Relaxed structures from a DFT study of Mo on B's site in BN (F-43m)

They can include metastable forms and reference structures, such as a clean host or a free molecule. Learned potentials proposed many of the starting structures, and made any amorphous part.

A periodic cell (B139MoN140, charge +2, atomic moments summing to 0.9 μB), relaxed in r2SCAN:
280
Lattice="0 -10.829 -7.2194 10.829 7.2194 0 7.2194 0 10.829" pbc="T T T"
N 2.734 -8.096 -6.311
N 1.045 -9.784 -6.133
N 9.784 -4.652 -6.135
B 3.633 -9.019 -5.402
B 1.811 -7.196 -5.404
B 5.414 -7.219 -5.413
B 7.196 -5.418 -5.403
B 8.95 -3.603 -5.332
B 10.823 -1.731 -5.331
N 2.743 -9.923 -4.471
N 0.905 -8.085 -4.471
N 4.517 -8.119 -4.506
N 2.712 -6.312 -4.509
N 6.312 -6.318 -4.508
N 4.513 -4.51 -4.513
N 8.085 -4.513 -4.471
N 6.313 -2.703 -4.509
N 9.92 -2.701 -4.494
B 1.813 -9.014 -3.58
B 3.613 -7.215 -3.605
B 7.218 -7.221 -3.606
B 1.805 -5.415 -3.609
B 5.41 -5.412 -3.606
B 9.015 -5.421 -3.581
B 3.612 -3.611 -3.613
B 7.195 -3.603 -3.584
B 10.827 -3.608 -3.585
B 9.009 -1.79 -3.586
B 10.823 0.023 -3.583
N 2.71 -8.115 -2.699
N 6.319 -8.121 -2.707
N 4.512 -6.315 -2.706
N 8.118 -6.318 -2.701
N 2.71 -4.516 -2.709
N 6.307 -4.508 -2.698
N 9.924 -4.511 -2.701
N 4.515 -2.709 -2.709
N 8.114 -2.702 -2.697
N 11.729 -2.704 -2.702
N 6.313 -0.9 -2.704
N 9.921 -0.895 -2.697
N 8.116 0.903 -2.704
N 11.73 0.913 -2.696
B 3.61 -9.023 -1.804
B 5.416 -7.215 -1.81
B 3.612 -5.417 -1.803
B 7.217 -5.408 -1.803
B 10.831 -5.416 -1.799
B 1.81 -3.632 -1.813
B 5.413 -3.61 -1.798
B 9.02 -3.604 -1.796
B 12.631 -3.612 -1.803
B 3.631 -1.81 -1.814
B 7.214 -1.799 -1.795
B 10.824 -1.8 -1.796
B 5.416 0.002 -1.804
B 9.017 0.004 -1.796
B 12.632 0.005 -1.796
B 7.213 1.802 -1.806
B 10.824 1.805 -1.799
N 1.043 -1.044 -1.086
N 4.51 -8.117 -0.909
N 8.127 -8.118 -0.909
N 2.707 -6.314 -0.899
N 6.318 -6.308 -0.911
N 9.928 -6.316 -0.904
N 4.516 -4.517 -0.899
N 8.121 -4.509 -0.901
N 11.73 -4.512 -0.904
N 2.732 -2.733 -0.905
N 6.314 -2.706 -0.897
N 9.925 -2.704 -0.9
N 13.528 -2.707 -0.912
N 4.511 -0.903 -0.9
N 8.117 -0.9 -0.897
N 11.728 -0.899 -0.9
N 6.313 0.902 -0.9
N 9.923 0.905 -0.897
N 8.116 2.704 -0.902
N 11.73 2.708 -0.898
N 9.926 4.509 -0.903
B 5.408 -9.015 -0.028
B 3.608 -7.216 -0.002
B 7.225 -7.196 -0.026
B 5.419 -5.413 -0.001
B 9.029 -5.408 -0.003
B 12.631 -5.418 -0.005
B 3.628 -3.629 0.007
B 7.221 -3.607 0.004
B 10.828 -3.607 0
B 14.417 -3.615 -0.026
B 1.871 -1.872 0.012
B 5.419 -1.807 0.006
B 9.022 -1.803 0.004
B 12.627 -1.804 -0.003
B 3.625 -0.001 0.002
B 7.217 0 0.004
B 10.825 0.001 0.004
B 5.414 1.803 0
B 9.019 1.8 0.003
B 12.634 1.801 0.005
B 7.199 3.591 -0.004
B 10.828 3.595 0.003
B 8.957 5.349 -0.007
Mo 10.829 7.219 0.003
N 6.316 -8.087 0.862
N 4.511 -6.313 0.9
N 8.126 -6.312 0.896
N 11.732 -6.316 0.898
N 2.709 -4.515 0.907
N 6.319 -4.513 0.903
N 9.928 -4.509 0.9
N 13.532 -4.514 0.896
N 4.515 -2.712 0.908
N 8.122 -2.706 0.904
N 11.731 -2.706 0.9
N 15.307 -2.704 0.861
N 2.709 -0.903 0.906
N 6.316 -0.903 0.906
N 9.926 -0.901 0.904
N 13.531 -0.899 0.898
N 4.511 0.9 0.905
N 8.119 0.902 0.905
N 11.73 0.904 0.904
N 6.309 2.702 0.904
N 9.925 2.707 0.906
N 8.094 4.487 0.909
N 11.729 4.51 0.907
B 7.227 -8.953 1.721
B 16.171 -3.616 1.721
B 5.411 -7.198 1.793
B 9.038 -7.204 1.79
B 7.224 -5.41 1.802
B 10.832 -5.409 1.798
B 5.421 -3.614 1.81
B 9.026 -3.608 1.804
B 12.629 -3.61 1.799
B 3.626 -1.819 1.82
B 7.222 -1.807 1.807
B 10.828 -1.804 1.804
B 14.416 -1.8 1.792
B 5.42 -0.005 1.81
B 9.024 -0.001 1.806
B 12.629 0.002 1.805
B 7.216 1.799 1.807
B 10.829 1.8 1.809
B 14.44 1.804 1.809
B 9.017 3.587 1.817
B 12.645 3.594 1.82
B 1.878 -0.005 1.889
B 10.833 5.342 1.888
N 6.178 -9.788 2.523
N 8.123 -8.12 2.704
N 6.319 -6.318 2.705
N 9.931 -6.314 2.703
N 4.514 -4.516 2.709
N 8.124 -4.514 2.706
N 11.733 -4.51 2.704
N 15.338 -4.511 2.705
N 6.32 -2.711 2.709
N 9.928 -2.707 2.706
N 13.536 -2.707 2.704
N 4.517 -0.908 2.714
N 8.123 -0.904 2.708
N 11.732 -0.902 2.707
N 15.318 -0.878 2.7
N 6.317 0.9 2.71
N 9.927 0.902 2.709
N 13.532 0.906 2.708
N 8.118 2.702 2.712
N 11.733 2.704 2.712
N 9.922 4.478 2.748
N 13.54 4.507 2.713
N 11.735 6.313 2.726
B 9.091 -8.958 3.602
B 7.221 -7.205 3.608
B 10.848 -7.2 3.605
B 5.415 -5.414 3.611
B 9.028 -5.41 3.605
B 12.633 -5.411 3.606
B 7.222 -3.613 3.608
B 10.83 -3.608 3.605
B 14.423 -3.608 3.608
B 5.421 -1.813 3.612
B 9.026 -1.806 3.607
B 12.63 -1.802 3.608
B 16.177 -1.739 3.618
B 3.633 -0.005 3.635
B 7.222 -0.004 3.609
B 10.83 -0.001 3.609
B 14.421 0.017 3.613
B 5.421 1.804 3.614
B 9.025 1.799 3.612
B 12.634 1.803 3.613
B 10.832 3.587 3.634
B 14.444 3.601 3.615
B 12.647 5.4 3.631
N 8.123 -6.319 4.509
N 11.738 -6.31 4.511
N 6.318 -4.518 4.51
N 9.929 -4.513 4.508
N 13.536 -4.509 4.512
N 4.513 -2.714 4.511
N 8.124 -2.711 4.51
N 11.733 -2.707 4.509
N 15.338 -2.707 4.513
N 6.32 -0.907 4.512
N 9.929 -0.904 4.51
N 13.535 -0.9 4.511
N 17.147 -0.901 4.513
N 4.522 0.901 4.522
N 8.123 0.9 4.512
N 11.733 0.902 4.511
N 15.339 0.903 4.514
N 9.928 2.699 4.519
N 13.537 2.704 4.514
N 11.734 4.507 4.519
N 13.54 6.312 4.518
B 7.217 -5.417 5.411
B 10.832 -5.409 5.413
B 5.413 -3.617 5.409
B 9.026 -3.615 5.406
B 12.63 -3.605 5.415
B 7.22 -1.812 5.406
B 10.833 -1.805 5.406
B 14.423 -1.792 5.426
B 5.419 -0.005 5.412
B 9.029 -0.001 5.406
B 12.635 0.002 5.412
B 16.23 0.014 5.428
B 7.224 1.806 5.408
B 10.834 1.802 5.413
B 14.436 1.805 5.418
B 9.028 3.61 5.414
B 12.637 3.605 5.418
B 14.44 5.405 5.414
N 8.121 -4.523 6.307
N 6.315 -2.716 6.308
N 9.931 -2.713 6.307
N 8.124 -0.906 6.31
N 11.739 -0.902 6.307
N 15.336 -0.899 6.322
N 6.32 0.902 6.312
N 9.932 0.902 6.31
N 13.535 0.903 6.317
N 17.142 0.905 6.321
N 11.733 2.706 6.316
N 15.339 2.705 6.316
N 13.537 4.508 6.317
N 15.338 6.311 6.31
B 7.215 -3.634 7.195
B 9.034 -1.816 7.19
B 12.633 -1.8 7.219
B 7.222 -0.002 7.194
B 10.851 0.002 7.195
B 14.431 0.005 7.225
B 9.039 1.816 7.198
B 12.636 1.807 7.216
B 16.234 1.804 7.221
B 10.835 3.614 7.213
B 14.434 3.604 7.215
B 16.232 5.399 7.198
N 8.125 -2.745 8.082
N 6.313 -0.909 8.103
N 9.962 -0.908 8.083
N 8.129 0.906 8.103
N 11.734 0.904 8.118
N 9.93 2.71 8.116
N 13.535 2.706 8.12
N 17.141 2.703 8.12
N 15.338 4.508 8.118
B 7.213 -1.879 8.941
B 9.098 0.004 8.942
B 10.843 1.816 9.011
B 12.633 3.61 9.017
B 16.23 3.594 9.013
B 14.423 5.403 9.01
N 9.929 0.901 9.926
N 11.733 2.709 9.924
N 13.533 4.511 9.923

A periodic cell (B63MoN64, charge +3), relaxed in HSE06:
128
Lattice="-7.2194 0 7.2194 0 7.2194 7.2194 -7.2194 7.2194 0" pbc="T T T"
B -1.884 1.881 0.038
B -3.61 3.609 0.014
B -5.337 5.337 0.038
Mo -7.222 7.217 0.045
B -3.627 1.817 1.819
B -5.402 3.593 1.819
B -1.818 3.625 1.819
B -3.594 5.401 1.819
B -1.889 0.026 1.884
B -0.028 1.887 1.885
B -7.193 5.331 1.885
B -5.331 7.191 1.885
N -2.71 2.709 2.707
N -4.51 4.509 2.707
N -6.317 6.315 2.709
N -8.123 8.122 2.709
B -3.612 0.01 3.611
B -5.402 1.817 3.592
B -1.819 1.817 3.624
B -7.209 3.607 3.611
B -3.61 3.609 3.61
B -0.012 3.61 3.611
B -9.026 5.412 3.629
B -5.402 5.4 3.624
B -1.819 5.4 3.592
B -7.22 7.218 3.631
B -3.609 7.207 3.611
B -5.414 9.025 3.63
N -4.51 2.709 4.506
N -6.315 4.512 4.51
N -2.711 4.508 4.506
N -8.121 6.317 4.512
N -4.514 6.313 4.51
N -9.926 8.124 4.51
N -6.318 8.12 4.512
N -8.125 9.924 4.51
B -5.34 0.036 5.335
B -7.183 1.878 5.335
B -0.037 5.339 5.335
B -1.881 7.182 5.335
B -3.594 1.817 5.401
B -9.023 3.625 5.415
B -5.402 3.624 5.401
B -1.819 3.593 5.401
B -10.813 5.416 5.414
B -7.216 5.418 5.418
B -3.627 5.4 5.401
B -9.02 7.222 5.418
B -5.42 7.215 5.418
B -7.224 9.019 5.418
B -3.627 9.021 5.414
B -5.417 10.812 5.415
N -6.313 2.715 6.31
N -8.121 4.513 6.316
N -4.514 4.511 6.311
N -9.925 6.317 6.315
N -6.318 6.316 6.314
N -2.718 6.311 6.309
N -11.722 8.126 6.31
N -8.122 8.121 6.314
N -4.515 8.12 6.316
N -9.926 9.925 6.311
N -6.319 9.924 6.316
N -8.127 11.722 6.31
B -5.333 1.884 7.189
B -7.218 3.631 7.217
B -3.61 3.609 7.209
B -1.887 5.333 7.188
B -9.02 5.418 7.222
B -5.419 5.418 7.215
B -10.806 7.22 7.217
B -7.22 7.218 7.218
B -3.633 7.216 7.217
B -9.021 9.019 7.215
B -5.42 9.018 7.222
B -7.222 10.806 7.217
N -8.124 2.713 8.123
N -9.927 4.511 8.122
N -6.318 4.513 8.118
N -11.724 6.314 8.123
N -8.122 6.316 8.119
N -4.515 6.316 8.119
N -9.925 8.121 8.119
N -6.318 8.121 8.119
N -2.716 8.123 8.124
N -11.709 9.948 8.122
N -8.122 9.924 8.118
N -4.513 9.925 8.122
N -9.95 11.708 8.122
N -6.315 11.723 8.124
N -8.275 13.387 8.248
N -13.383 8.27 8.25
B -5.413 3.628 9.025
B -7.223 5.418 9.019
B -3.63 5.412 9.025
B -9.02 7.215 9.019
B -5.419 7.221 9.019
B -10.809 9.025 9.025
B -7.217 9.019 9.019
B -9.027 10.809 9.025
N -8.125 4.511 9.923
N -9.927 6.313 9.923
N -6.318 6.317 9.921
N -11.71 8.123 9.946
N -8.122 8.12 9.921
N -4.513 8.124 9.923
N -13.535 9.947 9.946
N -9.925 9.925 9.926
N -6.315 9.926 9.923
N -11.733 11.732 9.926
N -8.124 11.71 9.945
N -9.949 13.533 9.946
B -5.416 5.414 10.812
B -7.22 7.218 10.805
B -9.024 9.022 10.813
B -10.829 10.828 10.83
N -8.129 6.309 11.716
N -9.944 8.12 11.713
N -6.311 8.127 11.716
N -11.732 9.926 11.733
N -8.122 9.941 11.713
N -13.537 11.715 11.714
N -9.927 11.73 11.733
N -11.716 13.536 11.713
N -8.231 8.225 13.399
N -13.428 13.431 13.401
N -9.94 9.939 13.534
N -11.719 11.717 13.534

A periodic cell (B63MoN64, charge +2, net moment 1 μB), relaxed in HSE06:
128
Lattice="-7.2194 0 7.2194 0 7.2194 7.2194 -7.2194 7.2194 0" pbc="T T T"
B -1.863 1.86 0.012
B -3.61 3.609 0.007
B -5.358 5.358 0.012
Mo -7.219 7.219 0.037
B -3.619 1.812 1.812
B -5.407 3.601 1.812
B -1.813 3.616 1.812
B -3.601 5.405 1.812
B -7.218 5.345 1.88
B -9.096 7.22 1.88
B -5.344 7.217 1.88
B -7.221 9.092 1.88
N -2.709 2.707 2.706
N -4.512 4.51 2.706
N -6.316 6.315 2.716
N -8.123 8.122 2.716
B -3.612 0.005 3.611
B -5.405 1.814 3.593
B -1.815 1.813 3.623
B -7.214 3.607 3.611
B -3.61 3.609 3.61
B -0.006 3.61 3.611
B -9.029 5.41 3.631
B -5.406 5.404 3.623
B -1.815 5.404 3.593
B -7.22 7.218 3.63
B -3.609 7.212 3.611
B -5.411 9.027 3.631
N -4.511 2.708 4.507
N -6.315 4.51 4.513
N -2.71 4.509 4.507
N -8.123 6.316 4.515
N -4.512 6.313 4.512
N -9.928 8.124 4.512
N -6.317 8.121 4.515
N -8.125 9.927 4.513
B -1.868 7.207 5.339
B -3.601 1.813 5.407
B -9.023 3.621 5.412
B -5.406 3.617 5.407
B -1.815 3.601 5.407
B -10.817 5.415 5.412
B -7.216 5.415 5.419
B -3.619 5.404 5.407
B -9.023 7.222 5.419
B -5.417 7.215 5.419
B -7.223 9.022 5.419
B -3.623 9.022 5.412
B -5.416 10.816 5.412
N -6.318 2.706 6.314
N -8.121 4.511 6.316
N -4.513 4.51 6.313
N -9.927 6.317 6.316
N -6.317 6.315 6.316
N -2.71 6.315 6.313
N -11.73 8.122 6.313
N -8.123 8.122 6.316
N -4.513 8.12 6.315
N -9.927 9.927 6.313
N -6.318 9.926 6.316
N -8.122 11.731 6.314
B -5.352 1.865 7.213
B -7.218 3.62 7.218
B -3.61 3.609 7.215
B -9.022 5.416 7.221
B -5.417 5.415 7.217
B -1.869 5.352 7.212
B -10.817 7.22 7.218
B -7.22 7.218 7.219
B -3.623 7.216 7.218
B -9.023 9.022 7.217
B -5.418 9.021 7.221
B -7.222 10.817 7.218
N -8.118 2.704 8.119
N -9.927 4.51 8.12
N -6.317 4.511 8.119
N -11.731 6.319 8.12
N -8.122 6.315 8.118
N -4.513 6.316 8.119
N -9.927 8.121 8.119
N -6.317 8.121 8.118
N -2.708 8.118 8.12
N -11.71 9.947 8.124
N -8.123 9.926 8.119
N -4.512 9.927 8.12
N -9.949 11.709 8.124
N -6.321 11.733 8.119
N -13.379 8.27 8.293
N -8.281 13.385 8.295
B -5.413 3.624 9.028
B -7.223 5.415 9.019
B -3.627 5.411 9.029
B -9.023 7.215 9.019
B -5.417 7.221 9.019
B -10.814 9.025 9.029
B -7.217 9.022 9.019
B -9.027 10.813 9.028
N -8.125 4.508 9.92
N -9.929 6.313 9.92
N -6.317 6.315 9.918
N -8.123 8.121 9.918
N -4.511 8.124 9.92
N -9.927 9.926 9.925
N -6.315 9.928 9.92
N -11.733 11.73 9.925
N -11.704 8.123 9.956
N -13.535 9.952 9.955
N -8.125 11.705 9.954
N -9.955 13.533 9.956
B -5.413 5.412 10.812
B -7.22 7.218 10.806
B -9.027 9.025 10.811
B -10.83 10.828 10.831
N -8.128 6.31 11.709
N -9.949 8.121 11.704
N -6.312 8.127 11.709
N -11.731 9.927 11.734
N -8.123 9.947 11.705
N -13.537 11.71 11.705
N -9.928 11.729 11.734
N -11.71 13.535 11.704
B -7.231 5.353 12.559
B -5.353 7.23 12.558
B -7.209 9.084 12.558
N -8.243 8.235 13.356
N -13.416 13.422 13.356
N -9.941 9.939 13.533
N -11.718 11.718 13.533

A periodic cell (B63MoN64, charge +1, net moment 2 μB), relaxed in HSE06:
128
Lattice="-7.2194 0 7.2194 0 7.2194 7.2194 -7.2194 7.2194 0" pbc="T T T"
Mo -7.22 7.218 0.026
B -3.616 1.808 1.809
B -5.411 3.603 1.809
B -1.809 3.614 1.809
B -3.604 5.41 1.809
N -2.708 2.706 2.705
N -4.513 4.511 2.705
N -6.321 6.319 2.706
N -8.119 8.118 2.705
B -3.611 0 3.611
B -5.411 1.808 3.603
B -1.81 1.809 3.615
B -7.22 3.607 3.611
B -3.61 3.609 3.609
B -0.001 3.61 3.611
B -9.03 5.408 3.625
B -5.41 5.409 3.615
B -1.809 5.41 3.603
B -7.22 7.218 3.618
B -3.609 7.218 3.611
B -5.41 9.028 3.625
N -4.512 2.707 4.509
N -6.316 4.512 4.51
N -2.708 4.511 4.509
N -8.123 6.315 4.511
N -4.513 6.315 4.51
N -9.927 8.122 4.51
N -6.317 8.121 4.511
N -8.124 9.925 4.51
B -3.604 1.808 5.41
B -9.029 3.622 5.41
B -5.411 3.615 5.41
B -1.81 3.603 5.41
B -10.817 5.409 5.41
B -7.218 5.415 5.416
B -3.616 5.409 5.41
B -9.023 7.22 5.416
B -5.417 7.216 5.416
B -7.222 9.022 5.416
B -3.623 9.028 5.41
B -5.411 10.815 5.41
N -6.319 2.708 6.316
N -8.123 4.513 6.314
N -4.513 4.511 6.313
N -9.926 6.316 6.314
N -6.318 6.316 6.315
N -2.71 6.317 6.316
N -11.73 8.119 6.316
N -8.122 8.121 6.315
N -4.514 8.121 6.314
N -9.927 9.925 6.313
N -6.317 9.924 6.314
N -8.121 11.728 6.316
B -7.219 3.618 7.218
B -3.61 3.609 7.218
B -9.023 5.415 7.221
B -5.416 5.415 7.217
B -10.821 7.219 7.219
B -7.22 7.218 7.219
B -3.619 7.217 7.219
B -9.023 9.022 7.217
B -5.417 9.021 7.221
B -12.575 9.083 7.232
B -7.221 10.819 7.218
B -3.61 10.828 7.219
B -9.084 12.573 7.232
N -8.119 2.708 8.117
N -9.927 4.511 8.121
N -6.316 4.513 8.12
N -11.73 6.319 8.117
N -8.122 6.316 8.119
N -4.514 6.315 8.12
N -9.925 8.122 8.12
N -6.318 8.121 8.119
N -2.71 8.118 8.117
N -8.123 9.924 8.12
N -4.513 9.925 8.121
N -11.702 9.956 8.124
N -9.957 11.7 8.124
N -6.32 11.729 8.117
N -13.36 8.297 8.291
N -8.299 13.359 8.291
B -5.41 3.624 9.03
B -7.222 5.415 9.022
B -3.625 5.408 9.03
B -9.023 7.217 9.022
B -5.417 7.22 9.022
B -10.814 9.028 9.03
B -7.218 9.022 9.022
B -9.03 10.813 9.03
B -12.572 7.235 9.083
B -14.422 9.085 9.083
B -7.237 12.571 9.083
B -9.087 14.421 9.083
N -8.124 4.511 9.924
N -9.927 6.314 9.924
N -6.317 6.315 9.923
N -8.123 8.121 9.923
N -4.513 8.122 9.924
N -9.927 9.925 9.926
N -6.316 9.925 9.924
N -11.732 11.731 9.926
N -11.702 8.124 9.955
N -13.534 9.956 9.955
N -8.125 11.7 9.955
N -9.958 13.532 9.955
B -5.411 5.409 10.816
B -7.22 7.218 10.819
B -9.029 9.027 10.816
B -10.829 10.828 10.83
N -8.121 6.317 11.725
N -9.954 8.124 11.703
N -6.319 8.12 11.725
N -11.732 9.926 11.731
N -8.125 9.952 11.703
N -13.534 11.704 11.703
N -9.927 11.73 11.731
N -11.705 13.533 11.703
B -9.079 7.233 12.577
B -7.235 9.077 12.576
B -14.424 12.579 12.577
B -12.58 14.423 12.577
N -8.284 8.281 13.367
N -13.376 13.375 13.368
N -9.954 9.953 13.533
N -11.705 11.703 13.533
B -9.081 9.08 14.419
B -12.578 12.576 14.419

A periodic cell (B63MoN64, net moment 1 μB), relaxed in HSE06:
128
Lattice="-7.2194 0 7.2194 0 7.2194 7.2194 -7.2194 7.2194 0" pbc="T T T"
B -1.808 3.604 1.807
B -3.609 5.41 1.806
N -2.708 2.701 2.704
N -4.513 4.508 2.705
N -6.318 6.318 2.708
N -8.117 8.114 2.713
B -3.61 3.605 3.61
B -5.414 5.409 3.612
B -1.807 5.409 3.607
B -7.218 7.215 3.614
B -3.609 7.218 3.611
B -9.025 9.021 3.614
B -5.407 9.03 3.628
B -7.217 10.832 3.616
N -4.514 2.702 4.511
N -6.316 4.508 4.511
N -2.708 4.508 4.51
N -8.122 6.313 4.513
N -4.514 6.312 4.511
N -9.926 8.12 4.512
N -6.315 8.12 4.514
N -8.123 9.924 4.513
B -5.413 3.605 5.413
B -10.821 5.41 5.41
B -7.219 5.411 5.415
B -3.613 5.409 5.414
B -9.024 7.217 5.416
B -5.416 7.215 5.415
B -10.826 9.021 5.415
B -7.22 9.022 5.416
B -3.627 9.029 5.408
B -9.024 10.825 5.416
B -5.412 10.822 5.412
N -6.324 2.696 6.321
N -8.122 4.508 6.315
N -4.514 4.508 6.313
N -9.924 6.313 6.316
N -6.318 6.313 6.316
N -2.712 6.317 6.314
N -11.725 8.114 6.321
N -8.121 8.119 6.316
N -4.516 8.12 6.313
N -9.925 9.923 6.314
N -6.317 9.923 6.314
N -8.119 11.724 6.318
Mo -7.21 0.128 7.232
B -7.219 3.603 7.22
B -9.024 5.411 7.221
B -5.416 5.411 7.218
B -10.825 7.215 7.221
B -7.22 7.216 7.219
B -3.615 7.214 7.217
B -9.023 9.022 7.219
B -5.417 9.021 7.22
B -10.823 10.833 7.221
B -7.221 10.825 7.219
B -3.616 10.831 7.216
B -9.054 12.591 7.243
B -12.566 9.072 7.25
N -8.116 2.695 8.114
N -9.926 4.508 8.121
N -6.317 4.508 8.12
N -11.729 6.318 8.12
N -8.122 6.313 8.119
N -4.516 6.312 8.119
N -9.924 8.12 8.122
N -6.319 8.118 8.119
N -2.716 8.114 8.114
N -8.123 9.923 8.12
N -4.515 9.924 8.12
N -11.692 9.962 8.126
N -9.953 11.706 8.122
N -6.322 11.724 8.115
N -13.321 8.311 8.334
N -8.28 13.373 8.273
B -7.221 5.411 9.024
B -3.619 5.41 9.029
B -9.024 7.215 9.024
B -5.416 7.217 9.023
B -10.812 9.03 9.032
B -7.22 9.022 9.023
B -3.615 9.02 9.024
B -12.627 10.843 9.033
B -9.027 10.822 9.027
B -5.417 10.825 9.023
B -12.569 7.239 9.089
B -14.407 9.071 9.093
B -7.247 12.59 9.052
B -9.064 14.4 9.061
N -8.124 4.508 9.923
N -9.927 6.312 9.924
N -6.318 6.313 9.922
N -8.125 8.12 9.921
N -4.515 8.12 9.923
N -9.925 9.929 9.924
N -6.318 9.924 9.923
N -11.731 11.731 9.926
N -11.692 8.124 9.965
N -13.533 9.962 9.964
N -8.124 11.706 9.95
N -9.957 13.532 9.955
B -5.41 5.409 10.821
B -7.223 7.214 10.824
B -9.032 9.029 10.813
B -5.416 9.02 10.825
B -10.829 10.83 10.829
B -7.223 10.832 10.823
B -9.029 12.629 10.837
B -10.829 14.434 10.829
N -8.124 6.316 11.725
N -9.964 8.124 11.692
N -6.324 8.114 11.722
N -11.733 9.929 11.731
N -8.127 9.96 11.692
N -13.535 11.706 11.704
N -9.928 11.731 11.729
N -11.702 13.532 11.7
B -9.086 7.238 12.572
B -7.254 9.068 12.568
B -9.032 10.842 12.627
B -14.413 12.59 12.604
B -12.598 14.398 12.595
N -8.33 8.301 13.326
N -13.384 13.372 13.378
N -9.965 9.96 13.531
N -11.706 11.706 13.533
B -9.092 9.068 14.404
B -12.606 12.588 14.409

A periodic cell (B63MoN64, charge -1), relaxed in HSE06:
128
Lattice="-7.2194 0 7.2194 0 7.2194 7.2194 -7.2194 7.2194 0" pbc="T T T"
B -1.805 3.603 1.805
B -3.615 5.413 1.806
N -2.709 2.702 2.708
N -4.515 4.509 2.708
N -6.321 6.32 2.716
N -8.116 8.116 2.717
B -3.612 3.606 3.613
B -5.42 5.415 3.613
B -1.806 5.413 3.616
B -7.22 7.216 3.611
B -3.613 7.223 3.609
B -9.022 9.017 3.613
B -5.409 9.03 3.621
N -4.516 2.701 4.516
N -6.318 4.511 4.514
N -2.709 4.509 4.515
N -8.123 6.314 4.515
N -4.515 6.314 4.514
N -9.926 8.119 4.514
N -6.316 8.121 4.515
N -8.123 9.923 4.514
B -5.419 3.606 5.42
B -7.221 5.412 5.416
B -3.612 5.415 5.421
B -9.025 7.216 5.416
B -5.415 7.218 5.416
B -10.83 9.018 5.421
B -7.219 9.022 5.416
B -3.624 9.031 5.407
B -9.022 10.825 5.422
B -5.409 10.817 5.408
N -6.328 2.705 6.325
N -8.125 4.511 6.316
N -4.516 4.511 6.316
N -9.926 6.313 6.317
N -6.319 6.315 6.317
N -2.716 6.322 6.32
N -11.727 8.11 6.326
N -8.122 8.119 6.318
N -4.516 8.122 6.314
N -9.925 9.923 6.317
N -6.316 9.922 6.315
N -8.116 11.72 6.321
Mo -7.158 0.093 7.121
B -7.222 3.6 7.223
B -9.026 5.411 7.221
B -5.416 5.412 7.221
B -10.835 7.215 7.224
B -7.221 7.217 7.221
B -3.61 7.217 7.221
B -9.026 9.022 7.222
B -5.415 9.023 7.22
B -10.822 10.835 7.227
B -7.221 10.827 7.222
B -12.593 9.057 7.273
B -9.036 12.618 7.255
N -8.12 2.698 8.117
N -9.928 4.51 8.123
N -6.319 4.511 8.123
N -11.737 6.317 8.119
N -8.123 6.315 8.121
N -4.517 6.315 8.121
N -9.925 8.119 8.124
N -6.319 8.119 8.121
N -2.716 8.117 8.114
N -8.123 9.921 8.122
N -4.515 9.923 8.122
N -11.691 9.966 8.125
N -9.95 11.707 8.121
N -6.321 11.72 8.116
N -13.343 8.311 8.342
N -8.264 13.385 8.274
B -7.221 5.411 9.027
B -9.026 7.217 9.027
B -5.416 7.216 9.026
B -10.818 9.031 9.031
B -7.221 9.022 9.026
B -3.612 9.017 9.023
B -12.626 10.839 9.031
B -9.028 10.826 9.026
B -5.42 10.825 9.023
B -10.831 12.63 9.027
B -7.255 12.614 9.045
B -9.037 14.401 9.043
B -12.602 7.25 9.082
B -14.404 9.053 9.084
N -8.125 4.51 9.926
N -9.927 6.313 9.926
N -6.319 6.314 9.925
N -8.125 8.12 9.925
N -4.515 8.12 9.925
N -9.927 9.93 9.923
N -6.318 9.922 9.926
N -11.729 11.732 9.924
N -8.124 11.706 9.948
N -9.951 13.534 9.948
N -11.695 8.125 9.961
N -13.533 9.963 9.962
B -7.223 7.215 10.838
B -9.034 9.033 10.815
B -5.419 9.018 10.834
B -14.434 10.827 10.83
B -10.829 10.83 10.827
B -7.226 10.837 10.821
B -12.626 12.625 10.817
B -9.027 12.631 10.831
B -10.822 14.431 10.822
N -8.121 6.319 11.737
N -9.968 8.126 11.688
N -6.328 8.112 11.732
N -11.732 9.927 11.728
N -8.129 9.971 11.685
N -13.532 11.693 11.692
N -9.927 11.732 11.726
N -11.691 13.53 11.689
B -9.089 7.255 12.596
B -7.278 9.074 12.585
B -9.034 10.843 12.625
B -14.402 12.572 12.604
B -10.818 12.626 12.626
B -12.59 14.381 12.599
N -8.356 8.331 13.325
N -13.339 13.312 13.342
N -9.968 9.967 13.531
N -11.695 11.693 13.531
B -9.09 9.062 14.4
B -10.832 10.829 14.434
B -12.6 12.573 14.403
